Relaxed structures: HfZrNb2O8

In HfZrNb2O8, a fraction x of the Nb atoms was replaced by Ge. Every composition used one cell of 12 atoms with 2 of these sites, and the atoms and the lattice relaxed.

HfZrGe2O8 (P422), relaxed in PBE (VASP):
{"group": "P422", "cell": {"a": 5.156, "c": 4.738}, "sites": [["Ge", "2f", 0, 0.5, 0.5], ["Hf", "1a", 0, 0, 0], ["O", "8p", 0.1834, 0.3139, 0.2455], ["Zr", "1c", 0.5, 0.5, 0]]}
